Relaxed structures: Na4CoO4

In Na4CoO4, one O atom in 16 (site 4 of 4) was replaced by N or Cl. All runs used one cell of 36 atoms, in which the atoms and the lattice relaxed.

Na4CoO4 (P-1), spin-polarized, not the ground state, relaxed in HSE06:
{"group": "P-1", "cell": {"a": 5.679, "b": 5.684, "c": 8.628, "alpha": 71.4, "beta": 81.35, "gamma": 68.37}, "sites": [["Co", "2i", 0.2207, 0.8425, 0.2553], ["Na", "2i", 0.2337, 0.4788, 0.0692], ["Na", "2i", 0.2366, 0.6056, 0.6809], ["Na", "2i", 0.2513, 0.2398, 0.488], ["Na", "2i", 0.2558, 0.0533, 0.8994], ["O", "2i", 0.0267, 0.1639, 0.1391], ["O", "2i", 0.0284, 0.6361, 0.3042], ["O", "2i", 0.3477, 0.8488, 0.4286], ["O", "2i", 0.4744, 0.7055, 0.1215]]}

Na4CoO4 (P-1), spin-polarized, not the ground state, relaxed in r2SCAN+rVV10:
{"group": "P-1", "cell": {"a": 5.627, "b": 5.652, "c": 8.551, "alpha": 71.42, "beta": 80.57, "gamma": 68.23}, "sites": [["Co", "2i", 0.2193, 0.8436, 0.2536], ["Na", "2i", 0.2305, 0.479, 0.0703], ["Na", "2i", 0.2468, 0.2368, 0.4848], ["Na", "2i", 0.2493, 0.5961, 0.6793], ["Na", "2i", 0.2601, 0.0504, 0.8953], ["O", "2i", 0.0201, 0.1676, 0.1393], ["O", "2i", 0.0255, 0.6332, 0.3043], ["O", "2i", 0.358, 0.8437, 0.4269], ["O", "2i", 0.4756, 0.7069, 0.1152]]}

N substituting for O (site 4 of 4) in Na4CoO4 (P-1), 1 in 16, spin-polarized, not the ground state, relaxed in HSE06:
36
Lattice="-3.5685 5.2782 0.0066 -0.7191 -2.8874 8.161 7.8275 5.2857 0.0037" pbc="T T T"
Na 2.375 2.689 0.565
Na 4.563 7.973 0.583
Na 0.714 5.254 0.835
Na 6.437 5.3 0.866
O -1.314 4.009 0.975
O 0.682 1.184 1.131
N 4.305 4.096 1.101
O 2.81 6.498 1.127
Co -2.279 5.052 2.081
Co 3.413 5.074 2.097
O 1.944 4.064 2.452
O 4.096 9.364 2.504
Na -0.051 2.861 2.603
Na 2.117 8.124 2.696
O -1.297 5.505 3.482
O 4.447 5.486 3.482
Na 2.646 2.438 3.948
Na 4.776 7.697 3.976
Na -1.194 -0.03 4.194
Na 0.905 5.226 4.168
O 4.836 2.139 4.704
O -0.865 2.191 4.671
Na 1.481 -0.476 5.539
Na 3.608 4.821 5.544
O -0.542 -1.72 5.674
O 1.587 3.586 5.663
Co 0.124 2.62 6.074
Co 5.822 2.602 6.098
O 0.697 1.192 7
O 2.83 6.469 7.06
O -0.833 3.675 7.186
O 4.855 3.663 7.188
Na -2.851 2.422 7.334
Na 2.807 2.479 7.32
Na -1.046 -0.304 7.584
Na 1.112 4.954 7.583

N substituting for O (site 4 of 4) in Na4CoO4 (P-1), 1 in 16, spin-polarized, not the ground state, relaxed in PBEsol:
36
Lattice="-3.561 5.2772 -0.0127 -0.6851 -2.8947 8.1404 7.8054 5.2809 0.028" pbc="T T T"
Na 2.375 2.683 0.586
Na 4.549 7.969 0.6
Na 0.704 5.268 0.841
O -1.305 4.006 0.927
Na 6.404 5.29 0.893
O 0.663 1.2 1.135
N 4.3 4.062 1.083
O 2.791 6.498 1.142
Co -2.274 5.05 2.052
Co 3.405 5.06 2.09
O 1.924 4.064 2.457
O 4.075 9.335 2.499
Na -0.093 2.891 2.6
Na 2.068 8.147 2.689
O -1.254 5.475 3.458
O 4.481 5.46 3.456
Na 2.618 2.414 3.931
Na 4.748 7.674 3.963
Na -1.135 -0.019 4.182
Na 0.94 5.244 4.181
O -0.874 2.201 4.661
O 4.799 2.164 4.718
Na 1.539 -0.508 5.529
Na 3.663 4.775 5.527
O 1.625 3.595 5.65
O -0.497 -1.706 5.654
Co 0.154 2.613 6.065
Co 5.837 2.596 6.108
O 0.746 1.171 6.986
O 2.874 6.443 7.034
O -0.808 3.669 7.191
O 4.872 3.661 7.218
Na -2.816 2.403 7.287
Na 2.84 2.446 7.298
Na -1.003 -0.313 7.546
Na 1.13 4.96 7.565

N substituting for O (site 4 of 4) in Na4CoO4 (P-1), 1 in 16, spin-polarized, not the ground state, relaxed in r2SCAN:
36
Lattice="-3.5492 5.26 -0.0195 -0.6865 -2.8984 8.1245 7.7999 5.2773 0.0225" pbc="T T T"
Na 2.367 2.684 0.57
Na 4.548 7.959 0.583
Na 0.708 5.257 0.839
O -1.299 3.993 0.921
Na 6.4 5.295 0.894
O 0.665 1.197 1.127
N 4.298 4.06 1.064
O 2.799 6.485 1.124
Co -2.264 5.035 2.041
Co 3.408 5.048 2.075
O 1.928 4.054 2.446
O 4.081 9.322 2.484
Na -0.08 2.887 2.592
Na 2.084 8.138 2.677
O -1.245 5.46 3.443
O 4.477 5.44 3.452
Na 2.626 2.41 3.916
Na 4.753 7.653 3.937
Na -1.141 -0.026 4.185
Na 0.94 5.224 4.166
O -0.873 2.192 4.647
O 4.798 2.155 4.704
Na 1.53 -0.526 5.512
Na 3.653 4.756 5.512
O -0.499 -1.716 5.644
O 1.624 3.577 5.634
Co 0.157 2.597 6.047
Co 5.832 2.587 6.093
O 0.746 1.158 6.967
O 2.876 6.423 7.017
O -0.8 3.649 7.173
O 4.871 3.651 7.197
Na -2.803 2.379 7.26
Na 2.842 2.436 7.268
Na -0.997 -0.326 7.537
Na 1.142 4.933 7.545

N substituting for O (site 4 of 4) in Na4CoO4 (P-1), 1 in 16, spin-polarized, not the ground state, relaxed in r2SCAN+rVV10:
36
Lattice="-3.53 5.2352 -0.0328 -0.6672 -2.8948 8.0839 7.7688 5.2599 0.0344" pbc="T T T"
Na 2.352 2.675 0.569
Na 4.53 7.93 0.583
Na 0.704 5.245 0.845
O -1.288 3.973 0.895
Na 6.368 5.285 0.915
N 4.283 4.036 1.049
O 0.656 1.199 1.123
O 2.788 6.463 1.122
Co -2.249 5.013 2.017
Co 3.4 5.026 2.062
O 1.921 4.036 2.436
O 4.069 9.28 2.472
Na -0.085 2.889 2.581
Na 2.073 8.12 2.667
O -1.215 5.424 3.412
O 4.489 5.403 3.43
Na 2.616 2.392 3.888
Na 4.736 7.61 3.908
Na -1.114 -0.023 4.171
Na 0.955 5.207 4.152
O -0.872 2.188 4.624
O 4.771 2.154 4.697
Na 1.548 -0.546 5.48
Na 3.667 4.716 5.48
O -0.48 -1.714 5.613
O 1.638 3.561 5.603
Co 0.174 2.579 6.017
Co 5.824 2.571 6.076
O 0.767 1.14 6.928
O 2.893 6.383 6.979
O -0.778 3.629 7.144
Na -2.767 2.35 7.2
Na 2.854 2.41 7.22
O 4.869 3.633 7.183
Na -0.97 -0.335 7.494
Na 1.162 4.906 7.503

Cl substituting for O (site 4 of 4) in Na4CoO4 (P-1), 1 in 16, spin-polarized, not the ground state, relaxed in HSE06:
36
Lattice="-3.745 5.4097 0.299 -0.913 -2.6192 8.2714 7.889 5.2005 -0.0325" pbc="T T T"
Na 2.133 2.838 0.769
Na 6.567 5.162 0.762
Na 4.521 8.022 0.829
Na 0.556 5.423 0.893
O 0.612 1.243 1.113
Cl 4.561 3.464 1.142
O 2.863 6.47 1.097
O -1.488 4.226 1.287
Co -2.487 5.265 2.394
Co 3.031 5.436 2.511
Na -0.149 2.875 2.68
O 1.706 4.244 2.658
O 3.963 9.494 2.808
Na 2.376 7.939 3.337
O -1.618 5.8 3.83
O 4.083 5.978 3.83
Na 2.588 2.625 4.103
Na 6.335 5.297 4.115
Na 0.537 5.332 4.398
Na -2.974 2.866 4.471
O -0.823 2.173 4.741
O 4.737 2.128 4.819
Na 1.155 -0.019 5.629
O -0.758 -1.482 5.679
Na 3.375 5.15 5.843
O 1.441 3.74 5.859
Co 5.712 2.732 6.163
Co -0.066 2.802 6.21
O -1.16 3.887 7.129
O 0.442 1.451 7.297
O 4.727 3.79 7.268
O 2.646 6.768 7.413
Na 2.655 2.665 7.538
Na 0.945 5.135 7.633
Na -1.368 0.022 7.705
Na -3.218 2.894 7.732

Cl substituting for O (site 4 of 4) in Na4CoO4 (P-1), 1 in 16, spin-polarized, not the ground state, relaxed in PBEsol:
36
Lattice="-3.7174 5.3821 0.2606 -0.8537 -2.6263 8.2375 7.8758 5.2026 0.0191" pbc="T T T"
Na 2.184 2.779 0.727
Na 6.555 5.163 0.824
Na 4.536 7.975 0.85
Na 0.58 5.417 0.901
O 0.611 1.237 1.097
O 2.841 6.452 1.107
Cl 4.576 3.458 1.189
O -1.446 4.174 1.218
Co -2.446 5.223 2.338
Co 3.019 5.423 2.529
O 1.725 4.197 2.632
Na -0.135 2.849 2.654
O 3.981 9.445 2.813
Na 2.381 7.901 3.354
O -1.554 5.76 3.781
O 4.133 5.961 3.802
Na 2.62 2.612 4.075
Na 6.369 5.286 4.13
Na -2.922 2.854 4.411
Na 0.59 5.309 4.379
O -0.784 2.157 4.725
O 4.727 2.12 4.878
Na 1.196 0.005 5.606
O -0.705 -1.464 5.656
O 1.513 3.739 5.829
Na 3.449 5.122 5.826
Co 5.743 2.738 6.206
Co -0.01 2.806 6.197
O -1.101 3.915 7.129
O 0.516 1.45 7.288
O 4.758 3.804 7.327
O 2.726 6.731 7.403
Na 2.71 2.628 7.517
Na 1.005 5.136 7.583
Na -1.312 0.032 7.671
Na -3.146 2.852 7.656

Cl substituting for O (site 4 of 4) in Na4CoO4 (P-1), 1 in 16, spin-polarized, not the ground state, relaxed in r2SCAN:
36
Lattice="-3.711 5.3643 0.2558 -0.8589 -2.6286 8.2182 7.874 5.1938 0.0097" pbc="T T T"
Na 2.173 2.782 0.719
Na 6.549 5.149 0.823
Na 4.546 7.95 0.821
Na 0.581 5.411 0.895
O 0.61 1.233 1.089
O 2.861 6.426 1.076
Cl 4.572 3.431 1.204
O -1.442 4.164 1.201
Co -2.439 5.206 2.323
Co 3.027 5.408 2.506
Na -0.13 2.851 2.64
O 1.715 4.196 2.623
O 3.993 9.419 2.79
Na 2.418 7.877 3.355
O -1.545 5.734 3.763
O 4.119 5.957 3.801
Na 2.613 2.6 4.05
Na 6.35 5.272 4.106
Na -2.911 2.842 4.402
Na 0.59 5.295 4.37
O -0.775 2.137 4.703
O 4.717 2.119 4.859
O -0.718 -1.47 5.639
Na 1.173 -0.001 5.58
O 1.511 3.719 5.81
Na 3.44 5.093 5.811
Co 5.735 2.728 6.186
Co -0.01 2.793 6.172
O -1.104 3.901 7.095
O 0.508 1.443 7.266
O 4.755 3.788 7.307
O 2.72 6.708 7.378
Na 2.712 2.601 7.479
Na -3.143 2.838 7.626
Na 1.017 5.103 7.574
Na -1.316 0.027 7.665

Cl substituting for O (site 4 of 4) in Na4CoO4 (P-1), 1 in 16, spin-polarized, not the ground state, relaxed in r2SCAN+rVV10:
36
Lattice="-3.6826 5.323 0.2332 -0.8244 -2.6215 8.1717 7.8442 5.1735 0.0375" pbc="T T T"
Na 2.186 2.746 0.687
Na 4.541 7.895 0.829
Na 6.506 5.129 0.868
Na 0.591 5.392 0.9
O 2.871 6.372 1.05
O 0.603 1.228 1.073
O -1.418 4.125 1.159
Cl 4.565 3.371 1.267
Co -2.412 5.164 2.28
Co 3.035 5.371 2.486
Na -0.117 2.837 2.616
O 1.716 4.168 2.603
O 3.995 9.356 2.78
Na 2.449 7.817 3.396
O -1.507 5.684 3.715
O 4.127 5.933 3.781
Na 2.624 2.582 4.008
Na 6.341 5.25 4.1
Na 0.613 5.258 4.348
Na -2.86 2.826 4.352
O -0.744 2.117 4.675
O 4.687 2.102 4.89
Na 1.18 0.01 5.537
O -0.698 -1.466 5.595
O 1.545 3.697 5.772
Na 3.467 5.052 5.785
Co 0.02 2.784 6.139
Co 5.733 2.716 6.193
O -1.066 3.903 7.06
O 0.54 1.437 7.23
O 4.764 3.777 7.313
Na 2.746 2.553 7.417
O 2.756 6.661 7.357
Na -3.088 2.8 7.549
Na 1.06 5.073 7.533
Na -1.278 0.029 7.623
